Computed properties of ScNi4Zn (F-43m)

The starting structure is a calculated one, made by putting other elements into a structure from the Materials Project or the Crystallography Open Database and relaxing it with the learned potential PET-OMat.

r2SCAN: meta-GGA DFT (our DFT code), gave the structure
HSE06: hybrid DFT (our DFT code), relaxed for itself

Computing times, on virtual CPUs of a shared AMD EPYC server
Method | k-points | One run
r2SCAN (our DFT code) | 11×11×11 | 56 s on 1 CPU
SCAN (GPAW) | 11×11×11 | not given
HSE06 (our DFT code) | 9×9×9 | 67 s on 8 CPUs
HISS (our DFT code) | 9×9×9 | 58 s on 8 CPUs
PBEsol+DMFT (w2dynamics) | 16×16×16 | not given
One run is the wall time to compute the 6-atom cell from scratch, at fixed geometry with those k-points, plus any analysis of its bands, orbitals and charges, which differs between methods. DMFT's k-points and times are for primitive cells, which can have fewer atoms, and one run covers its bands and all the iterations of its loop.

The properties listed below are for a state with no moment on Ni. The plasma energy is the unscreened one, from the bands' slopes on the Fermi surface, which was sampled on a fine grid of its own, and not on the k-mesh. It is not the plasmon's energy, which is shifted by transitions between bands. Among metals that have been measured, Drude fits to optical data mostly come within 10% of such values for simple and noble metals. They are up to about 40% lower for transition metals and their compounds, and lower still for strongly correlated ones. The resistivity is only the part that phonons cause in a perfect, ordered crystal, by the Boltzmann equation with harmonic phonons and no thermal expansion. In tests, half of 74 compounds measured 1.1 to 2 times r2SCAN's value, or 1.2 to 2.1 times PBEsol's, in part from their defects. A quarter measured more, carbides often several times as much, and a few about a third less than was computed. HSE06 tends to make a metal's bands too wide and its moments too large, so a GGA is often nearer to measurement.

The crystal is cubic, F-43m (No. 216), with a = 6.686 Å. Its sites are Sc 4a (0, 0, 0); Ni 16e (0.124, 0.124, 0.624); Zn 4c (1/4, 1/4, 1/4).

At 0 K, r2SCAN finds no imaginary vibration in a supercell of 384 atoms.

Property | Method and value
Formation energy (eV/atom) | r2SCAN gives −0.389, HSE06 gives −0.337
Volume per atom (Å³) | r2SCAN gives 12.45, HSE06 gives 12.56
Resistivity from phonons at 300 K (mean over directions), in μΩ cm | r2SCAN gives 14.3
Drude plasma energy (mean over directions), in eV | r2SCAN gives 4.04

It has no band gap in r2SCAN, and the states at the Fermi level are mainly Ni d. It has none in HSE06 or HISS either. Dynamical mean-field theory (PBEsol+DMFT in w2dynamics; U = 8.5 eV and J = 0.93 eV on Ni d) describes the paramagnet at 600 K. Such results depend on U and J. The paramagnet is a Fermi liquid. It has a mass enhancement of 1.5 and no large unscreened d moment.